Relaxed structures: CuAlO2

Superlattices of CuAlO2 and CuGaO2 were built with (0001) interfaces. Each has n planes of Al and then n of Ga, and n was varied. Each stands free: its atoms and lattice relaxed, so the two kinds of layer share one in-plane lattice. The two pure crystals are given unstrained, in the same structure.

CuAlO2 (P63/mmc), relaxed in r2SCAN (VASP):
{"group": "P6_3/mmc", "cell": {"a": 2.843, "c": 11.315}, "sites": [["Al", "2a", 0, 0, 0], ["Cu", "2c", "1/3", "2/3", 0.25], ["O", "4f", "1/3", "2/3", 0.0851]]}

Cu2AlGaO4 (P-3m1), 1 + 1 superlattice, relaxed in r2SCAN (VASP):
{"group": "P-3m1", "cell": {"a": 2.908, "c": 11.403}, "sites": [["Al", "1b", 0, 0, 0.5], ["Cu", "2d", "1/3", "2/3", 0.7462], ["Ga", "1a", 0, 0, 0], ["O", "2d", "1/3", "2/3", 0.5829], ["O", "2d", "1/3", "2/3", 0.9092]]}

Cu2AlGaO4 (P-6m2), 2 + 2 superlattice, relaxed in r2SCAN (VASP):
{"group": "P-6m2", "cell": {"a": 2.908, "c": 22.808}, "sites": [["Al", "2g", 0, 0, 0.3767], ["Cu", "1e", "2/3", "1/3", 0], ["Cu", "1f", "2/3", "1/3", 0.5], ["Cu", "2h", "1/3", "2/3", 0.2535], ["Ga", "2g", 0, 0, 0.1267], ["O", "2h", "1/3", "2/3", 0.1721], ["O", "2h", "1/3", "2/3", 0.3353], ["O", "2i", "2/3", "1/3", 0.0814], ["O", "2i", "2/3", "1/3", 0.4182]]}

CuGaO2 (P63/mmc), relaxed in r2SCAN (VASP):
{"group": "P6_3/mmc", "cell": {"a": 2.973, "c": 11.464}, "sites": [["Cu", "2c", "1/3", "2/3", 0.25], ["Ga", "2a", 0, 0, 0], ["O", "4f", "1/3", "2/3", 0.0881]]}
